Hf2PtNiSi2 (Pmn21)

This crystal was derived from Hf2PtPdSi2 (Pmn21; itself made from HfPdSi by substitution) by replacing Pd by Ni.

How was it computed?
The geometry is from PBEsol (VASP, 450 eV cutoff) under symmetry constraints. Values from the machine-learned potential PET-OMat-S follow a separate relaxation.

Computing times, on virtual CPUs of a shared server
Method | k-points | One run
PBEsol (VASP) | 8×5×4 | 3 min on 4 CPUs
PET-OMat-S | n/a | under 1 s on 1 CPU
One run is the wall time to compute the 12-atom cell from scratch, at fixed geometry with those k-points, plus any analysis of its bands, orbitals and charges, which differs between methods.

The properties listed below are for a state with no moment on Ni.

Where are the atoms?
data_Hf2PtNiSi2
_symmetry_space_group_name_H-M 'Pmn21'
_symmetry_Int_Tables_number 31
_cell_length_a 3.811
_cell_length_b 6.435
_cell_length_c 7.36
_cell_angle_alpha 90
_cell_angle_beta 90
_cell_angle_gamma 90
loop_
_atom_site_label
_atom_site_fract_x
_atom_site_fract_y
_atom_site_fract_z
Si1 0 0.5142 0.3777
Si2 0 0.016 0.1224
Ni1 0 0.3932 0.0626
Hf1 0 0.7688 0.8196
Hf2 0 0.2794 0.6787
Pt1 0 0.8899 0.4389

What is known of its stability?
At 0 K, PET-OMat-S finds no imaginary vibration in a supercell of 48 atoms.

What does the calculation predict?
Method | Formation energy (eV/atom) | Volume per atom (Å³) | Bulk modulus (GPa)
PBEsol | −1.062 | 15.04 | n/a
PET-OMat-S | −0.978 | 15.49 | 179

It has no band gap in PBEsol.